Relaxed structures from a DFT study of Zr on C's site in SiC (F-43m)

They can include metastable forms and reference structures, such as a clean host or a free molecule. Learned potentials proposed many of the starting structures, and made any amorphous part.

A periodic cell (C35Si36Zr, charge -2), relaxed in HSE06:
72
Lattice="0 -4.3567 8.7134 8.7134 0 4.3567 -4.3567 8.7134 0" pbc="T T T"
Si 0.081 0.067 0.068
C -1.092 3.304 1.035
Zr 1.26 1.748 1.743
Si 2.288 -0.306 2.202
Si -2.201 4.393 2.207
Si 0.054 6.489 2.173
Si -0.587 2.754 2.751
C 3.245 1.065 3.245
C 1.091 -1.202 3.33
C -1.093 1.037 3.294
C -1.083 5.489 3.277
C 3.29 5.455 3.259
C 1.107 7.618 3.257
C 1.128 3.391 3.372
Si 0.029 -0.015 4.337
Si 4.352 -0.003 4.332
Si 6.555 2.165 4.336
Si 4.361 4.349 4.343
Si 2.176 2.179 4.375
Si -0.031 4.411 4.42
Si -2.167 6.5 4.405
Si 2.214 6.545 4.35
C 3.29 -1.091 5.438
C 1.091 1.095 5.424
C 5.457 1.089 5.434
C 3.28 3.264 5.436
C 5.431 5.445 5.437
C 1.138 5.474 5.438
C 3.27 7.61 5.443
C -1.09 3.249 5.491
C -3.263 5.401 5.468
Si -0.008 -2.191 6.515
Si 2.199 0.025 6.484
Si 6.559 -0.005 6.519
Si 0.001 2.16 6.538
Si 4.356 2.176 6.524
Si -2.171 4.32 6.55
Si 2.191 4.354 6.524
Si 0.06 6.548 6.49
Si 4.339 6.523 6.535
C 1.103 -1.047 7.507
C -0.981 5.404 7.487
C 5.448 -1.076 7.622
C -1.076 1.048 7.6
C 3.275 1.085 7.602
C -3.25 3.254 7.639
C 1.112 3.251 7.606
C 5.394 3.266 7.624
C 3.256 5.436 7.625
Si 2.309 -2.154 8.42
Si 6.531 -2.177 8.699
Si 0.045 -0.023 8.687
Si 4.339 -0.007 8.705
Si -2.162 2.136 8.688
Si 2.2 2.175 8.696
Si 6.511 2.194 8.74
Si 0.003 4.333 8.686
Si 4.338 4.353 8.718
C 5.435 -3.292 9.775
C 3.256 -1.108 9.783
C 7.625 -1.104 9.783
C 1.129 1.068 9.777
C 5.425 1.077 9.814
C -0.992 3.131 9.75
C 3.27 3.255 9.807
Si 4.34 -2.215 10.855
Si 2.201 0.033 10.883
Si 6.537 -0.024 10.876
Si 4.372 2.19 10.907
Si 2.188 4.353 10.886
C 7.623 -3.277 11.955
C 5.434 -1.113 11.965

A periodic cell (C35Si36Zr, charge -1, net moment 1 μB), relaxed in HSE06:
72
Lattice="0 -4.3567 8.7134 8.7134 0 4.3567 -4.3567 8.7134 0" pbc="T T T"
Si 0.075 0.062 0.063
C -1.099 3.304 1.034
Zr 1.329 1.735 1.729
Si -2.205 4.393 2.204
Si 0.058 6.49 2.177
Si 2.308 -0.35 2.253
Si -0.584 2.736 2.732
C 3.245 1.063 3.243
C 1.075 -1.204 3.345
C -1.102 1.039 3.297
C 3.29 5.45 3.261
C -1.088 5.489 3.277
C 1.11 7.617 3.258
C 1.116 3.373 3.35
Si 0.016 -0.019 4.349
Si 4.357 -0.01 4.334
Si 6.55 2.163 4.337
Si 4.365 4.349 4.344
Si 2.179 2.188 4.378
Si -0.035 4.399 4.409
Si -2.171 6.497 4.412
Si 2.212 6.543 4.351
C 3.287 -1.09 5.441
C 1.089 1.103 5.414
C 5.454 1.087 5.434
C 3.283 3.264 5.435
C 1.134 5.465 5.432
C 5.431 5.452 5.438
C 3.269 7.612 5.443
C -1.093 3.252 5.488
C -3.264 5.401 5.473
Si -0.012 -2.191 6.516
Si 2.196 0.036 6.479
Si 6.554 -0.008 6.519
Si -0.002 2.167 6.538
Si 4.36 2.178 6.528
Si 2.189 4.352 6.525
Si 0.065 6.546 6.491
Si 4.334 6.524 6.535
Si -2.174 4.32 6.554
C 1.086 -1.026 7.499
C -0.981 5.404 7.499
C 5.45 -1.08 7.62
C -1.084 1.056 7.6
C 3.274 1.086 7.604
C 1.111 3.249 7.607
C -3.255 3.255 7.638
C 5.4 3.267 7.624
C 3.257 5.434 7.625
Si 2.327 -2.095 8.375
Si 6.532 -2.179 8.698
Si 0.03 -0.01 8.682
Si 4.346 -0.009 8.699
Si -2.168 2.144 8.688
Si 2.2 2.175 8.698
Si 6.507 2.191 8.744
Si 0.013 4.334 8.687
Si 4.34 4.349 8.718
C 5.442 -3.29 9.78
C 3.257 -1.111 9.781
C 7.619 -1.103 9.786
C 1.126 1.063 9.779
C 5.421 1.074 9.814
C -0.988 3.139 9.75
C 3.269 3.254 9.807
Si 4.358 -2.211 10.86
Si 2.202 0.036 10.885
Si 6.532 -0.022 10.877
Si 4.371 2.188 10.906
Si 2.192 4.352 10.888
C 7.624 -3.274 11.96
C 5.434 -1.111 11.967

A periodic cell (C35Si36Zr, charge +2, net moment 2 μB), relaxed in HSE06:
72
Lattice="0 -4.3567 8.7134 8.7134 0 4.3567 -4.3567 8.7134 0" pbc="T T T"
Si 0.025 0.099 0.043
C -1.204 3.369 1.04
Zr 1.769 1.561 1.746
Si -2.25 4.423 2.177
Si 0.083 6.475 2.177
Si -0.423 2.339 2.309
Si 2.59 -0.55 2.599
C 1.066 3.244 3.222
C 1.048 -1.142 3.341
C 3.333 1.053 3.32
C 3.262 5.441 3.257
C -1.095 5.456 3.265
C 1.115 7.615 3.267
C -1.196 1.066 3.35
Si 6.505 2.19 4.335
Si 4.345 4.368 4.348
Si -0.024 0.017 4.381
Si 4.428 -0.024 4.41
Si 2.177 2.187 4.404
Si -0.013 4.348 4.352
Si -2.187 6.471 4.446
Si 2.209 6.541 4.353
C 1.073 1.119 5.42
C -1.103 3.262 5.434
C 3.274 3.272 5.436
C 1.122 5.427 5.396
C 5.405 5.487 5.439
C 3.275 -1.096 5.457
C 5.464 1.102 5.465
C -3.291 5.417 5.482
C 3.267 7.652 5.453
Si -0.041 -2.17 6.512
Si 6.521 -0.012 6.544
Si 2.181 0.061 6.482
Si -0.017 2.192 6.533
Si 4.362 2.189 6.537
Si -2.188 4.325 6.537
Si 2.181 4.356 6.526
Si 0.06 6.517 6.485
Si 4.322 6.548 6.527
C 1.037 -0.998 7.508
C -1.006 5.4 7.528
C 5.437 -1.103 7.614
C -1.111 1.102 7.608
C 3.268 1.097 7.61
C -3.278 3.286 7.644
C 1.093 3.261 7.609
C 5.431 3.285 7.627
C 3.258 5.446 7.617
Si 2.339 -1.998 8.281
Si 6.535 -2.176 8.695
Si -0.024 0.025 8.683
Si 4.357 0 8.687
Si -2.203 2.181 8.7
Si 2.189 2.187 8.696
Si 0.036 4.356 8.698
Si 4.335 4.358 8.716
Si 6.463 2.186 8.763
C 5.465 -3.281 9.788
C 3.257 -1.128 9.76
C 7.596 -1.081 9.789
C 1.109 1.061 9.766
C 5.392 1.084 9.826
C -1.023 3.211 9.77
C 3.26 3.267 9.803
Si 4.434 -2.195 10.872
Si 2.184 0.029 10.865
Si 6.515 0.009 10.882
Si 4.342 2.195 10.906
Si 2.198 4.359 10.896
C 7.609 -3.238 11.98
C 5.42 -1.077 11.971

A periodic cell (C35Si36Zr, charge +4), relaxed in DD-RSH-CAM:
72
Lattice="0 -4.3567 8.7134 8.7134 0 4.3567 -4.3567 8.7134 0" pbc="T T T"
C -1.144 3.295 1.057
Si -0.192 2.202 2.183
Si -2.228 4.367 2.182
Si 0.057 6.477 2.196
Si 2.572 -0.566 2.762
C 1.081 3.216 3.179
C -1.147 1.08 3.284
C 3.281 1.079 3.251
C -1.113 5.435 3.269
C 3.242 5.435 3.262
C 1.094 7.616 3.274
C 1.007 -1.185 3.368
Si 8.504 -0.02 4.339
Si 2.154 2.197 4.333
Si -0.034 4.325 4.34
Si -0.049 0.014 4.372
Si 4.42 -0.004 4.399
Si 6.483 2.203 4.351
Si 4.326 4.365 4.36
Si 2.16 6.505 4.353
Si -2.222 6.419 4.461
C 3.242 -1.093 5.442
C 1.041 1.146 5.385
C 3.245 3.259 5.424
C 1.083 5.406 5.411
C 5.438 1.107 5.462
C -1.124 3.281 5.458
C -3.323 5.401 5.506
C 5.413 5.455 5.454
C 3.209 7.608 5.483
Si 2.138 0.115 6.431
Si -0.057 -2.171 6.517
Si -0.039 2.195 6.531
Si 4.338 2.196 6.53
Si 2.171 4.341 6.524
Si 0.053 6.527 6.491
Si 4.316 6.506 6.541
Si 6.494 0.001 6.552
Si -2.215 4.348 6.557
C 1.001 -0.98 7.511
C 5.426 -1.093 7.626
C -1.126 1.122 7.63
C 3.247 1.091 7.611
C 1.078 3.25 7.609
C 5.417 3.274 7.625
C -1.082 5.449 7.638
C 3.238 5.432 7.626
C -3.291 3.333 7.722
Si 2.535 -1.636 8.152
Si 6.533 -2.171 8.701
Si -0.044 0.034 8.707
Si 4.4 0.06 8.702
Si -2.216 2.172 8.746
Si 2.17 2.177 8.709
Si 6.492 2.204 8.73
Si 0.085 4.343 8.706
Si 4.32 4.341 8.715
Zr 2.142 -3.29 9.811
C 5.454 -3.266 9.797
C 3.271 -1.107 9.771
C 7.581 -1.075 9.803
C 1.086 1.07 9.78
C 5.423 1.124 9.834
C -1.071 3.273 9.834
C 3.244 3.262 9.811
Si 4.439 -2.163 10.888
Si 2.161 0.002 10.867
Si 6.513 0.025 10.899
Si 4.314 2.192 10.911
Si 2.164 4.348 10.884
C 7.56 -3.232 11.974
C 5.415 -1.061 11.984

A periodic cell (C35Si36Zr, charge +3, net moment 1 μB), relaxed in DD-RSH-CAM:
72
Lattice="0 -4.3567 8.7134 8.7134 0 4.3567 -4.3567 8.7134 0" pbc="T T T"
C -1.144 3.296 1.067
Si -0.16 2.202 2.189
Si -2.225 4.365 2.179
Si 0.04 6.484 2.194
Si 2.546 -0.548 2.743
C 1.078 3.246 3.21
C -1.146 1.077 3.285
C 3.29 1.082 3.268
C -1.116 5.436 3.272
C 3.243 5.431 3.255
C 1.089 7.615 3.271
C 1.001 -1.194 3.378
Si 2.152 2.205 4.34
Si -0.028 4.334 4.347
Si 4.25 8.689 4.336
Si -0.053 0.01 4.371
Si 4.414 -0.003 4.399
Si 6.503 2.19 4.353
Si 4.327 4.363 4.356
Si 2.169 6.513 4.352
Si -2.223 6.423 4.46
C 3.24 -1.093 5.448
C 1.04 1.144 5.385
C -1.119 3.277 5.448
C 3.247 3.262 5.429
C 1.08 5.415 5.418
C 5.443 1.101 5.464
C -3.321 5.395 5.504
C 5.412 5.452 5.453
C 3.227 7.606 5.465
Si 2.136 0.113 6.434
Si -0.056 -2.181 6.523
Si 6.513 -0.006 6.542
Si -0.042 2.194 6.531
Si 4.342 2.194 6.529
Si 2.164 4.343 6.529
Si 0.045 6.524 6.493
Si 4.313 6.507 6.536
Si -2.223 4.324 6.554
C 1 -0.982 7.514
C 5.43 -1.098 7.617
C -1.124 1.112 7.626
C 3.244 1.096 7.607
C -3.302 3.256 7.645
C 1.063 3.257 7.614
C 5.42 3.272 7.625
C -1.104 5.436 7.64
C 3.238 5.428 7.626
Si 2.544 -1.639 8.142
Si 6.529 -2.177 8.702
Si -0.049 0.028 8.708
Si 4.401 0.055 8.691
Si -2.227 2.168 8.724
Si 2.162 2.181 8.705
Si 6.499 2.195 8.723
Si 4.319 4.337 8.716
Si 0.049 4.35 8.717
C 5.452 -3.271 9.798
C 3.283 -1.09 9.768
C 7.582 -1.083 9.804
C 1.077 1.074 9.78
C 5.428 1.108 9.814
C -1.102 3.28 9.822
C 3.239 3.254 9.804
Zr 2.061 -3.194 9.877
Si 4.436 -2.166 10.887
Si 2.158 0.01 10.872
Si 6.512 0.017 10.895
Si 4.324 2.173 10.89
Si 2.172 4.346 10.89
C 7.577 -3.251 11.978
C 5.422 -1.069 11.987

A periodic cell (C35Si36Zr, charge +2), relaxed in DD-RSH-CAM:
72
Lattice="0 -4.3567 8.7134 8.7134 0 4.3567 -4.3567 8.7134 0" pbc="T T T"
Si 0.09 0.108 0.101
C -1.213 3.368 1.043
Zr 1.821 1.823 1.832
Si -2.244 4.423 2.186
Si 0.065 6.482 2.19
Si 2.279 -0.446 2.283
Si -0.452 2.271 2.258
C 3.282 1.052 3.273
C 1.066 3.287 3.257
C -1.091 5.448 3.272
C 3.283 5.47 3.28
C 1.112 7.617 3.269
C 1.044 -1.208 3.368
C -1.212 1.053 3.354
Si 6.506 2.179 4.335
Si -0.021 -0.008 4.368
Si 4.378 -0.032 4.363
Si 2.183 2.194 4.441
Si -0.017 4.367 4.367
Si 4.354 4.368 4.356
Si -2.18 6.476 4.425
Si 2.216 6.564 4.365
C 3.273 -1.1 5.448
C 1.071 1.108 5.416
C 5.44 1.089 5.44
C -1.092 3.256 5.437
C 1.133 5.439 5.403
C 5.407 5.48 5.445
C 3.282 3.278 5.451
C -3.275 5.407 5.483
C 3.285 7.665 5.469
Si -0.033 -2.182 6.505
Si 6.503 -0.019 6.536
Si 2.188 0.054 6.477
Si -0.011 2.18 6.533
Si 4.367 2.183 6.537
Si -2.177 4.316 6.533
Si 2.177 4.355 6.533
Si 0.059 6.525 6.481
Si 4.309 6.524 6.544
C 1.046 -1.002 7.497
C -0.992 5.394 7.518
C 5.433 -1.103 7.62
C -1.099 1.078 7.6
C 3.27 1.096 7.609
C 1.095 3.254 7.61
C 5.439 3.276 7.629
C 3.25 5.428 7.627
C -3.251 3.292 7.667
Si 2.27 -2.088 8.266
Si 6.533 -2.185 8.696
Si -0.01 0.017 8.691
Si 4.363 0.011 8.686
Si -2.181 2.151 8.693
Si 2.194 2.186 8.702
Si 0.033 4.334 8.707
Si 4.345 4.352 8.722
Si 6.469 2.183 8.769
C 5.475 -3.294 9.796
C 3.28 -1.102 9.765
C 7.596 -1.095 9.787
C 1.113 1.067 9.775
C 5.397 1.087 9.838
C -0.991 3.144 9.767
C 3.271 3.264 9.813
Si 4.464 -2.193 10.877
Si 6.523 0 10.878
Si 2.203 0.098 10.884
Si 4.362 2.212 10.923
Si 2.215 4.352 10.914
C 7.644 -3.244 12.008
C 5.434 -1.077 11.976

A periodic cell (C35Si36Zr, charge +1, net moment 1 μB), relaxed in DD-RSH-CAM:
72
Lattice="0 -4.3567 8.7134 8.7134 0 4.3567 -4.3567 8.7134 0" pbc="T T T"
C -1.101 3.288 1.069
Si 0.039 2.143 2.09
Si -2.18 4.345 2.183
Si 2.177 4.367 2.195
Si 0.046 6.471 2.208
Si 2.645 -0.459 2.737
C 1.047 -1.139 3.315
C -1.092 1.114 3.269
C 3.324 1.139 3.304
C 1.082 3.278 3.252
C -1.097 5.419 3.284
C 3.245 5.457 3.285
C 1.103 7.622 3.277
Si 3.943 8.577 4.179
Si 2.161 2.219 4.339
Si -0.02 0.038 4.353
Si 4.431 0.016 4.415
Si -2.177 2.205 4.356
Si 6.507 2.228 4.354
Si -0.014 4.332 4.362
Si 4.333 4.367 4.358
Si -2.188 6.467 4.418
Si 2.129 6.49 4.377
C 3.259 -1.076 5.444
C 1.076 1.139 5.409
C 3.255 3.282 5.445
C 5.47 1.121 5.478
C -1.109 3.282 5.467
C -3.308 5.432 5.482
C 1.042 5.434 5.464
C 5.427 5.439 5.462
C 3.169 7.559 5.493
Si -0.035 -2.147 6.518
Si 2.168 0.075 6.478
Si -0.017 2.198 6.53
Si 4.351 2.209 6.539
Si -2.213 4.361 6.537
Si 2.163 4.364 6.537
Si 4.336 6.516 6.537
Si 4.346 -2.16 6.554
Si 6.53 0.022 6.574
C 1.03 -0.968 7.521
C 5.43 -1.069 7.633
C -1.108 1.116 7.618
C 3.262 1.113 7.611
C 1.072 3.269 7.622
C 5.435 3.284 7.63
C 3.247 5.449 7.631
C -1.127 5.473 7.649
C -3.312 3.276 7.668
Si 2.317 -1.771 8.529
Si 6.525 -2.154 8.704
Si -0.03 0.031 8.711
Si 4.395 0.075 8.711
Si -2.204 2.128 8.732
Si 2.168 2.181 8.709
Si 0.027 4.365 8.709
Si 4.333 4.356 8.711
Zr 1.709 -3.907 9.429
C 5.414 -3.248 9.774
C 7.602 -1.06 9.789
C 3.343 -0.981 9.824
C 1.103 1.07 9.796
C 5.449 1.149 9.813
C -1.023 3.193 9.831
C 3.245 3.273 9.798
Si 2.12 4.361 10.837
Si 4.371 -2.147 10.875
Si 6.517 0.029 10.886
Si 4.326 2.19 10.904
C 7.497 -3.206 11.889
C 5.426 -1.056 11.976

A periodic cell (C35Si36Zr), relaxed in DD-RSH-CAM:
72
Lattice="0 -4.3567 8.7134 8.7134 0 4.3567 -4.3567 8.7134 0" pbc="T T T"
C -1.086 3.271 1.084
Si 0.085 2.094 2.092
Si -2.168 4.341 2.187
Si 2.169 4.369 2.197
Si 0 6.519 2.209
Si 2.434 -0.252 2.641
C -1.077 1.099 3.276
C 1.092 3.27 3.254
C -1.093 5.424 3.286
C 3.248 5.448 3.283
C 1.095 7.622 3.278
C 1.036 -1.181 3.38
C 3.364 1.151 3.365
Si 3.918 8.501 4.14
Si -0.023 0.021 4.374
Si 4.419 0.013 4.407
Si -2.164 2.194 4.354
Si 2.174 2.228 4.356
Si 6.521 2.216 4.368
Si -0.006 4.33 4.354
Si 4.337 4.369 4.369
Si -2.179 6.479 4.413
Si 2.129 6.482 4.372
C 3.268 -1.074 5.439
C 1.081 1.139 5.419
C 5.478 1.105 5.488
C -1.098 3.274 5.459
C 3.26 3.287 5.466
C -3.298 5.427 5.483
C 1.051 5.426 5.454
C 5.43 5.44 5.474
C 3.167 7.535 5.503
Si -0.026 -2.161 6.525
Si 4.357 -2.155 6.536
Si 2.174 0.065 6.478
Si -0.016 2.196 6.538
Si 4.359 2.201 6.546
Si -2.207 4.354 6.52
Si 2.16 4.366 6.547
Si 6.544 0.016 6.577
Si 4.34 6.516 6.56
C 1.034 -0.977 7.525
C 5.442 -1.075 7.631
C -1.106 1.115 7.631
C 3.261 1.109 7.618
C -3.314 3.238 7.621
C 1.064 3.273 7.63
C 5.444 3.277 7.635
C 3.244 5.444 7.645
C -1.095 5.483 7.6
Si 2.395 -1.739 8.489
Si 6.522 -2.157 8.716
Si -0.027 0.022 8.722
Si 4.404 0.068 8.712
Si -2.209 2.142 8.738
Si 2.159 2.18 8.713
Si 0.007 4.376 8.712
Si 4.338 4.352 8.718
Zr 1.664 -3.854 9.24
C 5.402 -3.246 9.783
C 7.596 -1.068 9.811
C 3.358 -0.97 9.842
C 1.082 1.087 9.809
C 5.457 1.141 9.806
C -1.073 3.243 9.845
C 3.239 3.268 9.792
Si 2.116 4.358 10.84
Si 4.368 -2.144 10.899
Si 6.516 0.028 10.901
Si 4.325 2.181 10.888
C 7.503 -3.217 11.891
C 5.436 -1.057 11.995

A periodic cell (C35Si36Zr, charge -2), relaxed in DD-RSH-CAM:
72
Lattice="0 -4.3567 8.7134 8.7134 0 4.3567 -4.3567 8.7134 0" pbc="T T T"
Si 0.08 0.065 0.066
C -1.092 3.303 1.036
Zr 1.264 1.748 1.743
Si 2.291 -0.308 2.203
Si -2.203 4.396 2.205
Si 0.054 6.488 2.173
Si -0.585 2.753 2.751
C 3.244 1.066 3.244
C 1.09 -1.2 3.329
C -1.093 1.037 3.293
C -1.084 5.488 3.277
C 3.29 5.455 3.259
C 1.107 7.618 3.257
C 1.127 3.391 3.373
Si 0.029 -0.014 4.338
Si 4.351 -0.003 4.332
Si 6.554 2.164 4.337
Si 4.36 4.349 4.343
Si 2.214 6.545 4.35
Si 2.176 2.18 4.377
Si -0.029 4.413 4.421
Si -2.167 6.5 4.405
C 3.289 -1.092 5.438
C 1.091 1.095 5.425
C 5.456 1.089 5.434
C 3.28 3.264 5.437
C 5.43 5.446 5.437
C 1.138 5.475 5.439
C 3.269 7.611 5.442
C -1.089 3.249 5.489
C -3.263 5.401 5.467
Si -0.008 -2.191 6.515
Si 2.198 0.025 6.484
Si 6.559 -0.004 6.519
Si 0.001 2.16 6.538
Si 4.355 2.176 6.524
Si -2.17 4.32 6.548
Si 2.191 4.355 6.524
Si 0.06 6.549 6.49
Si 4.337 6.524 6.535
C 1.102 -1.047 7.509
C -0.981 5.403 7.486
C 5.447 -1.076 7.622
C -1.076 1.048 7.6
C 3.274 1.084 7.602
C -3.249 3.254 7.638
C 1.112 3.251 7.606
C 5.397 3.265 7.623
C 3.256 5.436 7.625
Si 2.312 -2.153 8.419
Si 6.532 -2.176 8.699
Si 0.044 -0.022 8.688
Si 4.338 -0.008 8.705
Si -2.162 2.135 8.687
Si 2.2 2.175 8.696
Si 6.51 2.191 8.742
Si 0.003 4.334 8.686
Si 4.339 4.353 8.717
C -0.993 3.131 9.75
C 5.436 -3.292 9.775
C 3.256 -1.108 9.785
C 7.625 -1.104 9.783
C 1.129 1.068 9.777
C 5.424 1.076 9.815
C 3.271 3.255 9.806
Si 4.341 -2.215 10.855
Si 2.201 0.034 10.883
Si 6.538 -0.025 10.876
Si 4.371 2.189 10.907
Si 2.188 4.353 10.885
C 7.624 -3.277 11.955
C 5.434 -1.113 11.966

A periodic cell (C35Si36Zr, charge -1, net moment 1 μB), relaxed in DD-RSH-CAM:
72
Lattice="0 -4.3567 8.7134 8.7134 0 4.3567 -4.3567 8.7134 0" pbc="T T T"
Si 0.076 0.061 0.062
C -1.099 3.304 1.034
Zr 1.338 1.735 1.729
Si -2.207 4.395 2.202
Si 0.057 6.491 2.177
Si 2.311 -0.353 2.258
Si -0.582 2.733 2.73
C 3.246 1.063 3.243
C 1.074 -1.204 3.346
C -1.102 1.038 3.297
C 3.289 5.45 3.261
C -1.088 5.487 3.276
C 1.11 7.617 3.258
C 1.115 3.373 3.35
Si 0.015 -0.018 4.35
Si 4.357 -0.011 4.335
Si 6.55 2.163 4.337
Si 4.364 4.35 4.344
Si 2.179 2.187 4.378
Si -0.034 4.4 4.409
Si -2.171 6.496 4.412
Si 2.211 6.543 4.351
C 3.286 -1.091 5.441
C 1.088 1.103 5.415
C 5.453 1.087 5.434
C 3.283 3.264 5.434
C 1.134 5.465 5.433
C 5.429 5.452 5.438
C 3.269 7.613 5.443
C -1.092 3.251 5.486
C -3.264 5.4 5.472
Si -0.012 -2.192 6.515
Si 2.196 0.036 6.479
Si 6.553 -0.008 6.518
Si -0.002 2.168 6.538
Si 4.359 2.178 6.528
Si 2.189 4.352 6.525
Si 0.064 6.546 6.491
Si 4.333 6.524 6.535
Si -2.174 4.319 6.553
C 1.084 -1.025 7.499
C -0.982 5.403 7.499
C 5.449 -1.081 7.62
C -1.084 1.056 7.6
C 3.274 1.086 7.604
C 1.11 3.25 7.607
C -3.255 3.254 7.637
C 5.402 3.266 7.623
C 3.257 5.433 7.625
Si 2.33 -2.09 8.372
Si 6.533 -2.179 8.698
Si 0.03 -0.009 8.683
Si 4.345 -0.01 8.698
Si -2.168 2.144 8.687
Si 2.2 2.176 8.698
Si 6.505 2.189 8.746
Si 0.013 4.335 8.688
Si 4.34 4.348 8.717
C 5.443 -3.29 9.78
C 3.258 -1.111 9.782
C 7.619 -1.103 9.786
C 1.125 1.064 9.779
C 5.42 1.073 9.815
C -0.989 3.139 9.75
C 3.27 3.254 9.807
Si 4.359 -2.211 10.861
Si 2.202 0.037 10.884
Si 6.532 -0.022 10.878
Si 4.37 2.188 10.906
Si 2.193 4.352 10.888
C 7.624 -3.274 11.961
C 5.435 -1.111 11.968

A periodic cell (C35Si36Zr, charge +2, net moment 2 μB), relaxed in DD-RSH-CAM:
72
Lattice="0 -4.3567 8.7134 8.7134 0 4.3567 -4.3567 8.7134 0" pbc="T T T"
Si 0.022 0.096 0.042
C -1.204 3.368 1.04
Zr 1.772 1.564 1.745
Si -2.25 4.422 2.177
Si 0.081 6.476 2.177
Si -0.423 2.34 2.312
Si 2.589 -0.55 2.599
C 1.067 3.246 3.223
C 1.045 -1.142 3.34
C 3.334 1.055 3.32
C 3.263 5.442 3.257
C -1.096 5.455 3.264
C 1.115 7.616 3.266
C -1.197 1.064 3.351
Si 6.505 2.188 4.335
Si 4.345 4.368 4.348
Si -0.024 0.017 4.381
Si 4.426 -0.025 4.408
Si 2.176 2.186 4.404
Si -0.014 4.348 4.353
Si -2.187 6.472 4.445
Si 2.208 6.54 4.353
C 1.072 1.119 5.42
C -1.103 3.262 5.435
C 3.274 3.272 5.436
C 1.122 5.427 5.396
C 5.405 5.486 5.439
C 3.275 -1.096 5.458
C 5.463 1.101 5.465
C -3.291 5.417 5.482
C 3.266 7.651 5.453
Si -0.041 -2.17 6.513
Si 6.521 -0.013 6.544
Si 2.181 0.061 6.483
Si -0.017 2.192 6.533
Si 4.362 2.188 6.536
Si -2.188 4.325 6.537
Si 2.181 4.356 6.526
Si 0.06 6.517 6.486
Si 4.322 6.546 6.527
C 1.036 -0.999 7.509
C -1.006 5.399 7.528
C 5.438 -1.103 7.614
C -1.111 1.101 7.608
C 3.268 1.097 7.61
C -3.278 3.285 7.643
C 1.092 3.261 7.609
C 5.431 3.285 7.627
C 3.258 5.446 7.618
Si 2.347 -1.991 8.279
Si 6.536 -2.176 8.695
Si -0.024 0.025 8.684
Si 4.357 0.001 8.686
Si -2.204 2.18 8.7
Si 2.189 2.188 8.696
Si 0.036 4.356 8.698
Si 4.335 4.358 8.716
Si 6.464 2.186 8.763
C 5.466 -3.281 9.788
C 3.26 -1.124 9.762
C 7.596 -1.081 9.789
C 1.108 1.062 9.766
C 5.393 1.084 9.827
C -1.024 3.211 9.768
C 3.26 3.267 9.803
Si 4.435 -2.195 10.872
Si 2.183 0.031 10.865
Si 6.515 0.009 10.883
Si 4.342 2.195 10.906
Si 2.198 4.359 10.895
C 7.608 -3.238 11.98
C 5.421 -1.077 11.972

A periodic cell (C35Si36Zr, charge +2), relaxed in HSE06:
72
Lattice="0 -4.3567 8.7134 8.7134 0 4.3567 -4.3567 8.7134 0" pbc="T T T"
C -1.057 3.244 1.065
Si 0.107 2.075 2.07
Si -2.153 4.32 2.184
Si 2.179 4.388 2.198
Si 0.009 6.515 2.21
Si 2.265 -0.081 2.628
C -1.044 1.071 3.242
C 1.115 3.243 3.224
C -1.086 5.423 3.274
C 3.258 5.457 3.283
C 1.092 7.619 3.276
C 1.053 -1.185 3.392
C 3.367 1.135 3.386
Si -2.147 2.172 4.323
Si 0.008 4.315 4.324
Si 3.902 8.629 4.279
Si -0.023 0.003 4.388
Si 4.424 0.001 4.416
Si 2.189 2.228 4.371
Si 6.506 2.214 4.36
Si 4.338 4.362 4.366
Si -2.164 6.473 4.411
Si 2.123 6.474 4.368
C 3.275 -1.088 5.445
C 1.089 1.128 5.413
C -1.078 3.248 5.423
C 5.483 1.097 5.483
C 3.271 3.286 5.465
C -3.293 5.421 5.466
C 1.051 5.408 5.453
C 5.44 5.42 5.473
C 3.159 7.526 5.5
Si -2.182 4.332 6.433
Si -0.019 -2.167 6.519
Si 4.369 -2.161 6.526
Si 2.19 0.067 6.472
Si 0.001 2.183 6.524
Si 4.367 2.192 6.54
Si 2.178 4.361 6.538
Si 6.531 -0.001 6.579
Si 4.349 6.504 6.562
C 1.05 -0.968 7.522
C 5.434 -1.087 7.639
C -1.095 1.097 7.612
C 3.275 1.1 7.614
C -3.307 3.248 7.628
C 1.093 3.255 7.614
C 5.457 3.264 7.626
C 3.253 5.439 7.64
C -1.1 5.47 7.607
Si 2.261 -1.732 8.623
Si 6.532 -2.166 8.714
Si -0.019 0.027 8.712
Si 4.413 0.067 8.709
Si -2.193 2.067 8.726
Si 2.18 2.17 8.707
Si 4.346 4.342 8.705
Si 0.084 4.356 8.696
Zr 1.816 -4.014 9.061
C 5.416 -3.248 9.785
C 7.6 -1.081 9.813
C 3.355 -0.963 9.837
C 1.084 1.096 9.802
C 5.477 1.133 9.798
C -1.088 3.259 9.84
C 3.25 3.265 9.794
Si 2.121 4.348 10.838
Si 4.368 -2.153 10.902
Si 6.519 0.011 10.891
Si 4.327 2.167 10.871
C 7.499 -3.226 11.893
C 5.43 -1.06 11.987
